Computed properties of Co2PtPd (Cmmm)

The starting structure is that of CoPt (P4/mmm), with 1/2 of the Pt replaced by Pd in one ordered arrangement.

How was it computed?
PBE: plane-wave DFT (VASP), gave the structure
PET-OMat-S: machine-learned potential, relaxed for itself

Computing times, on virtual CPUs of a shared server
Method | k-points | One run
PBE (VASP) | 8×8×14 | 3.1 min on 2 CPUs
r2SCAN (VASP) | 8×8×14 | 9.8 min on 4 CPUs
PET-OMat-S | n/a | under 1 s on 1 CPU
One run is the wall time to compute the 4-atom cell from scratch, at fixed geometry with those k-points, plus any analysis of its bands, orbitals and charges, which differs between methods.

The plasma energy is the unscreened one, from the bands' slopes on the Fermi surface, which was sampled on a fine grid of its own, and not on the k-mesh. It is not the plasmon's energy, which is shifted by transitions between bands. Among metals that have been measured, Drude fits to optical data mostly come within 10% of such values for simple and noble metals. They are up to about 40% lower for transition metals and their compounds, and lower still for strongly correlated ones. The mean over directions is a root mean square. Spin-orbit coupling can matter with Pt: in tests on metals with 5d elements, it lowered the plasma energy by 5% typically and 17% at most. The product ρλ of resistivity and mean free path follows from the Fermi surface alone, which was sampled on a fine grid of its own, and not on the k-mesh. It assumes one mean free path λ for all electrons, and gives neither ρ nor λ by itself. The smaller it is, the less resistivity a thin film's or wire's surfaces add. As a guide to real films it is rough: among metals that have been measured, fits to resistivity against thickness match it for some, and are larger for most, at times tenfold. Both spins are given the same λ, though in a ferromagnet they differ. The mean over directions is a harmonic one. Spin-orbit coupling can matter with Pt: in tests on W and Pt, it raised ρλ by 10 to 25%. Bulk Co2PtPd was computed with parallel spins. At its relaxed geometry under PBE, the lower of two antiparallel starts ends about 60 meV per magnetic atom higher, and no other order was tried.

Where are the atoms?
The crystal is orthorhombic (Cmmm). Its primitive cell in extended XYZ format, in Å:
4
Lattice="2.6805 -3.7279 0 2.6805 3.7279 0 0 0 2.6791" pbc="T T T"
Co 1.34 1.864 0
Co 1.34 -1.864 0
Pd 2.681 0 1.34
Pt 0 0 1.34

What does the calculation predict?
Spin moment per atom (μB): PBE gives 1.13
Volume per atom (Å³): PBE gives 13.39, PET-OMat-S gives 13.36
Drude plasma energy (mean over directions), in eV: PBE gives 6.23
Resistivity times mean free path, ρλ (mean over directions), in 10⁻¹⁶ Ω m²: PBE gives 6.82

It has no band gap in PBE, and the states at the Fermi level are mainly Co d.

What is known of its stability?
At 0 K, PET-OMat-S finds a vibration that is very soft or unstable.